Relaxed structures: W2SSe3

One point defect at a time was put into W2SSe3: Se-on-S antisite (site 2 of 2); W vacancy (site 1 of 4); W interstitial. The perfect cell has 48 atoms. Its lattice was held, and the atoms relaxed.

W2SSe3 (P3m1), relaxed in r2SCAN+rVV10:
{"group": "P3m1", "cell": {"a": 3.266, "c": 25.965}, "sites": [["S", "1a", 0, 0, 0.9391], ["S", "1b", "1/3", "2/3", 0.1849], ["Se", "1a", 0, 0, 0.3069], ["Se", "1a", 0, 0, 0.4362], ["Se", "1a", 0, 0, 0.8156], ["Se", "1b", "1/3", "2/3", 0.0614], ["Se", "1b", "1/3", "2/3", 0.5611], ["Se", "1b", "1/3", "2/3", 0.6904], ["W", "1a", 0, 0, 0.1264], ["W", "1a", 0, 0, 0.6258], ["W", "1b", "1/3", "2/3", 0.3716], ["W", "1b", "1/3", "2/3", 0.8806]]}

W2SSe3 (P3m1), relaxed in rVV10:
{"group": "P3m1", "cell": {"a": 3.316, "c": 26.014}, "sites": [["S", "1a", 0, 0, 0.0598], ["S", "1c", "2/3", "1/3", 0.8144], ["Se", "1a", 0, 0, 0.185], ["Se", "1a", 0, 0, 0.563], ["Se", "1a", 0, 0, 0.6945], ["Se", "1c", "2/3", "1/3", 0.3084], ["Se", "1c", "2/3", "1/3", 0.4399], ["Se", "1c", "2/3", "1/3", 0.9396], ["W", "1a", 0, 0, 0.3741], ["W", "1a", 0, 0, 0.8735], ["W", "1c", "2/3", "1/3", 0.1189], ["W", "1c", "2/3", "1/3", 0.6287]]}

A neutral Se-on-S antisite (site 2 of 2) in W2SSe3 (P3m1), 48-atom cell, relaxed in r2SCAN+rVV10:
{"group": "P3m1", "cell": {"a": 6.532, "c": 25.965}, "sites": [["S", "1a", 0, 0, 0.0613], ["S", "3d", 0.0001, 0.5, 0.0613], ["S", "3d", 0.3332, 0.1666, 0.8164], ["Se", "1a", 0, 0, 0.1848], ["Se", "1a", 0, 0, 0.5629], ["Se", "1a", 0, 0, 0.6923], ["Se", "1b", "1/3", "2/3", 0.3094], ["Se", "1b", "1/3", "2/3", 0.4386], ["Se", "1b", "1/3", "2/3", 0.8104], ["Se", "1b", "1/3", "2/3", 0.9388], ["Se", "3d", 0.0001, 0.5001, 0.563], ["Se", "3d", 0.3328, 0.1664, 0.9401], ["Se", "3d", 0.3333, 0.1667, 0.3094], ["Se", "3d", 0.3333, 0.1667, 0.4386], ["Se", "3d", 0.5, 0, 0.1848], ["Se", "3d", 0.5003, 0.0006, 0.6921], ["W", "1a", 0, 0, 0.3739], ["W", "1a", 0, 0, 0.8749], ["W", "1b", "1/3", "2/3", 0.1198], ["W", "1b", "1/3", "2/3", 0.6276], ["W", "3d", 0, 0.5, 0.3739], ["W", "3d", 0.3331, 0.1666, 0.6275], ["W", "3d", 0.3333, 0.1667, 0.1198], ["W", "3d", 0.5017, 0.0033, 0.8749]]}

A neutral Se-on-S antisite (site 2 of 2) in W2SSe3 (P3m1), 48-atom cell, relaxed in rVV10:
{"group": "P3m1", "cell": {"a": 6.631, "c": 26.014}, "sites": [["S", "1c", "2/3", "1/3", 0.0603], ["S", "3d", 0.1666, 0.3333, 0.0603], ["S", "3d", 0.5001, 0.0001, 0.8158], ["Se", "1a", 0, 0, 0.3082], ["Se", "1a", 0, 0, 0.4396], ["Se", "1a", 0, 0, 0.8094], ["Se", "1a", 0, 0, 0.9398], ["Se", "1c", "2/3", "1/3", 0.1855], ["Se", "1c", "2/3", "1/3", 0.562], ["Se", "1c", "2/3", "1/3", 0.6936], ["Se", "3d", 0, 0.5, 0.4396], ["Se", "3d", 0.1666, 0.3332, 0.5621], ["Se", "3d", 0.1667, 0.3333, 0.1855], ["Se", "3d", 0.167, 0.3341, 0.6934], ["Se", "3d", 0.5, 0, 0.3082], ["Se", "3d", 0.5003, 0.0006, 0.9412], ["W", "1a", 0, 0, 0.1194], ["W", "1a", 0, 0, 0.6279], ["W", "1c", "2/3", "1/3", 0.3739], ["W", "1c", "2/3", "1/3", 0.8749], ["W", "3d", 0, 0.5, 0.1194], ["W", "3d", 0.1667, 0.3333, 0.3739], ["W", "3d", 0.1684, 0.3369, 0.8749], ["W", "3d", 0.5002, 0.0003, 0.6277]]}

A neutral W vacancy (site 1 of 4) in W2SSe3 (P3m1), 48-atom cell, spin-polarized, relaxed in r2SCAN+rVV10:
{"group": "P3m1", "cell": {"a": 6.532, "c": 25.965}, "sites": [["S", "1a", 0, 0, 0.0612], ["S", "1b", "1/3", "2/3", 0.815], ["S", "3d", 0.3333, 0.1667, 0.815], ["S", "3d", 0.5, 0.0001, 0.0611], ["Se", "1a", 0, 0, 0.1846], ["Se", "1a", 0, 0, 0.5636], ["Se", "1a", 0, 0, 0.6928], ["Se", "1b", "1/3", "2/3", 0.313], ["Se", "1b", "1/3", "2/3", 0.4362], ["Se", "1b", "1/3", "2/3", 0.9385], ["Se", "3d", 0, 0.5, 0.5635], ["Se", "3d", 0.0002, 0.5001, 0.1847], ["Se", "3d", 0.3285, 0.1642, 0.4389], ["Se", "3d", 0.3301, 0.165, 0.3096], ["Se", "3d", 0.3333, 0.1667, 0.9385], ["Se", "3d", 0.5, 0, 0.6928], ["W", "1a", 0, 0, 0.8734], ["W", "1b", "1/3", "2/3", 0.1196], ["W", "1b", "1/3", "2/3", 0.6282], ["W", "3d", 0, 0.5, 0.8734], ["W", "3d", 0.3334, 0.1667, 0.6281], ["W", "3d", 0.3334, 0.1667, 0.1196], ["W", "3d", 0.5083, 0.0166, 0.3746]]}

A neutral W vacancy (site 1 of 4) in W2SSe3 (P3m1), 48-atom cell, spin-polarized, relaxed in rVV10:
{"group": "P3m1", "cell": {"a": 6.631, "c": 26.014}, "sites": [["S", "1a", 0, 0, 0.0597], ["S", "1b", "1/3", "2/3", 0.8143], ["S", "3d", 0.3333, 0.1667, 0.8143], ["S", "3d", 0.5001, 0.0001, 0.0597], ["Se", "1a", 0, 0, 0.1849], ["Se", "1a", 0, 0, 0.5632], ["Se", "1a", 0, 0, 0.6946], ["Se", "1b", "1/3", "2/3", 0.3118], ["Se", "1b", "1/3", "2/3", 0.4373], ["Se", "1b", "1/3", "2/3", 0.9395], ["Se", "3d", 0.0001, 0.5, 0.563], ["Se", "3d", 0.0002, 0.5001, 0.185], ["Se", "3d", 0.3282, 0.1641, 0.4399], ["Se", "3d", 0.3301, 0.165, 0.3084], ["Se", "3d", 0.3333, 0.1667, 0.9395], ["Se", "3d", 0.5, 0, 0.6946], ["W", "1a", 0, 0, 0.8733], ["W", "1b", "1/3", "2/3", 0.1187], ["W", "1b", "1/3", "2/3", 0.6289], ["W", "3d", 0.3334, 0.1667, 0.6288], ["W", "3d", 0.3334, 0.1667, 0.1188], ["W", "3d", 0.5, 0, 0.8733], ["W", "3d", 0.5081, 0.0162, 0.3745]]}

A neutral W interstitial in W2SSe3 (P3m1), 48-atom cell, relaxed in r2SCAN+rVV10:
49
Lattice="6.5318 0 0 -3.2659 5.6567 0 0 0 25.9646" pbc="T T T"
S 3.283 5.031 0.701
W 0.012 1.293 1.708
S -1.516 3.125 1.822
S 1.542 3.127 1.821
S 3.277 0.38 1.863
W 3.278 4.341 3.212
W 0.013 4.196 3.371
W 1.804 1.315 3.504
W 4.753 1.312 3.504
Se -1.707 3.303 5.015
Se 1.732 3.304 5.016
Se 0.013 0.412 5.055
Se 3.277 0.231 5.276
Se 1.638 1.006 8.178
Se 4.909 1.006 8.178
Se 0.007 3.823 8.174
Se 3.273 3.831 8.179
W 0.007 0.056 9.85
W 3.273 0.054 9.844
W -1.626 2.885 9.851
W 1.64 2.885 9.851
Se 1.642 0.994 11.521
Se 4.904 0.994 11.521
Se 0.007 3.825 11.523
Se 3.273 3.825 11.524
Se 1.625 2.722 14.575
Se 4.891 2.722 14.575
Se -0.008 5.551 14.575
Se 3.258 5.551 14.575
W 1.625 0.833 16.246
W 4.891 0.833 16.246
W -0.008 3.662 16.247
W 3.258 3.662 16.246
Se 1.624 2.715 17.919
Se 4.89 2.715 17.919
Se -0.009 5.544 17.919
Se 3.257 5.544 17.919
S 1.617 0.58 20.905
S 4.89 0.581 20.906
S -0.013 3.421 20.9
S 3.254 3.416 20.901
W 1.615 2.468 22.408
W 4.892 2.468 22.41
W -0.012 5.299 22.419
W 3.253 5.294 22.431
Se 1.628 0.592 24.102
Se 4.88 0.591 24.103
Se -0.012 3.41 24.114
Se 3.252 3.376 24.081

A neutral W interstitial in W2SSe3 (P3m1), 48-atom cell, relaxed in rVV10:
49
Lattice="6.6311 0 0 -3.3156 5.7427 0 0 0 26.0144" pbc="T T T"
S 3.309 5.107 0.676
W -0.005 1.31 1.678
S 3.311 0.389 1.83
S -1.556 3.175 1.783
S 1.546 3.175 1.783
W 3.311 4.398 3.21
W -0.005 4.259 3.355
W 1.819 1.339 3.496
W 4.802 1.34 3.496
Se -1.744 3.352 5.041
Se 1.734 3.352 5.04
Se -0.005 0.422 5.073
Se 3.311 0.233 5.298
Se 1.652 1.026 8.163
Se 4.974 1.026 8.163
Se -0.003 3.885 8.159
Se 3.313 3.893 8.163
W -0.003 0.061 9.864
W 3.313 0.059 9.859
W -1.661 2.934 9.866
W 1.656 2.934 9.866
Se 1.657 1.013 11.566
Se 4.969 1.013 11.566
Se -0.002 3.887 11.568
Se 3.313 3.887 11.57
Se 1.661 2.772 14.585
Se 4.977 2.772 14.585
Se 0.003 5.644 14.585
Se 3.319 5.644 14.585
W 1.661 0.854 16.286
W 4.977 0.854 16.286
W 0.003 3.726 16.287
W 3.319 3.726 16.286
Se 1.661 2.765 17.989
Se 4.977 2.765 17.989
Se 0.003 5.637 17.99
Se 3.319 5.637 17.989
S 1.658 0.576 20.937
S 4.983 0.576 20.937
S 0.005 3.461 20.931
S 3.32 3.456 20.933
W 1.656 2.492 22.458
W 4.985 2.492 22.457
W 0.005 5.367 22.467
W 3.32 5.362 22.482
Se 1.673 0.588 24.183
Se 4.967 0.589 24.182
Se 0.005 3.449 24.197
Se 3.321 3.409 24.159
